Tetragonal ZnTa2O6 from first principles

This crystal was built from MgTa2O6 (P42/mnm) by replacing Mg by Zn.

Structure relaxed by PBEsol in the program GPAW. Also run on that structure: the hybrid HSE06 (VASP). Relaxed separately: the machine-learned potential SevenNet-l3i5.

Computing times, on virtual CPUs of a shared server
Method | k-points | One run
PBEsol (GPAW) | 5×5×2 | 5.4 min on 6 CPUs
HSE06 (VASP) | 3×3×1 | not given
SevenNet-l3i5 | n/a | 1.3 s on 1 CPU
One run is the wall time to compute the 18-atom cell from scratch, at fixed geometry with those k-points, plus any analysis of its bands, orbitals and charges, which differs between methods.

Property | Method and value
Band gap (eV) | PBEsol gives 2.80, HSE06 gives 4.44
Formation energy (eV/atom) | PBEsol gives −2.560, SevenNet-l3i5 gives −2.524
Volume per atom (Å³) | PBEsol gives 11.47, SevenNet-l3i5 gives 11.88
Bulk modulus (GPa) | SevenNet-l3i5 gives 183
Harmonic-mean electron mass (m_e) | PBEsol gives 0.918
Harmonic-mean hole mass (m_e) | PBEsol gives 1.87

In PBEsol the gap is direct; the valence edge is mainly O p; the conduction edge is mainly Ta d.

At 0 K, SevenNet-l3i5 finds no imaginary vibration in a supercell of 72 atoms.

The crystal is tetragonal (P42/mnm). Its primitive cell in fractional coordinates:
a, b, c = 4.747, 4.747, 9.162 Å; α, β, γ = 90°, 90°, 90°
O 0.7043 0.7043 0.6765
O 0.2957 0.2957 0.6765
O 0.7043 0.7043 0.3235
O 0.2043 0.7957 0.1765
O 0.7957 0.2043 0.1765
O 0.7957 0.2043 0.8235
O 0.3101 0.3101 0
O 0.1899 0.8101 0.5
O 0.8101 0.1899 0.5
O 0.6899 0.6899 0
O 0.2957 0.2957 0.3235
O 0.2043 0.7957 0.8235
Zn 0 0 0
Zn 0.5 0.5 0.5
Ta 0.5 0.5 0.832
Ta 0 0 0.332
Ta 0.5 0.5 0.168
Ta 0 0 0.668

Ta has 6 O at 1.98 to 2.00 Å; Zn has 6 O at 2.08 to 2.12 Å.